Computed properties of NaPbSi (P63/mmc)

This crystal was derived from LiPbGe (P63mc; itself made from LiGaGe by substitution) by replacing Ge by Si, then replacing Li by In, then replacing In by Na.

How was it computed?
Our DFT code relaxed the cell in r2SCAN, with our DFT code's soft PAW datasets, plane waves to 500 eV, Gaussian smearing of 0.1 eV. A copy was also relaxed with PBEsol (GPAW) and the machine-learned potential PET-MAD-S 1.6.

Computing times, on virtual CPUs of a shared Intel Xeon (Granite Rapids) server
Method | k-points | One run
r2SCAN (our DFT code) | 8×8×6 | 48 s on 1 CPU
r2SCAN (VASP) | 8×8×6 | not given
PBEsol (GPAW) | 8×8×6 | not given
PET-MAD-S 1.6 | n/a | under 1 s on 1 CPU
One run is the wall time to compute the 6-atom cell from scratch, at fixed geometry with those k-points, plus any analysis of its bands, orbitals and charges, which differs between methods.

A machine-learned potential finds that this structure, once disturbed, distorts and gains at least 19 meV per atom. The density of states is a broadened average over interpolated bands, and can be 20% or more from the value at the Fermi level itself.

Where are the atoms?
data_NaPbSi
_symmetry_space_group_name_H-M 'P63/mmc'
_symmetry_Int_Tables_number 194
_cell_length_a 5.084
_cell_length_b 5.084
_cell_length_c 6.268
_cell_angle_alpha 90
_cell_angle_beta 90
_cell_angle_gamma 120
loop_
_atom_site_label
_atom_site_fract_x
_atom_site_fract_y
_atom_site_fract_z
Na1 0 0 0
Si1 0.3333 0.6667 0.25
Pb1 0.6667 0.3333 0.25

What does the calculation predict?
Property | r2SCAN | PBEsol | PET-MAD-S 1.6
Formation energy (eV/atom) | 0.148 | 0.140 | 0.140
Volume per atom (Å³) | 23.38 | 22.84 | 23.81
Bulk modulus (GPa) | n/a | n/a | 39
Density of states at E_F (states/eV per atom) | 0.40 | 0.43 | n/a

It has no band gap in r2SCAN, and the states at the Fermi level are mainly Si p and Pb p. With 11×11×8 k-points in place of 8×8×6, r2SCAN gives a density of states at E_F of 0.34 states/eV per atom.

What is known of its stability?
At 0 K, PET-MAD-S 1.6 finds it unstable, with imaginary vibration at the zone centre (down to 124i cm⁻¹). In r2SCAN it is unstable against its elements.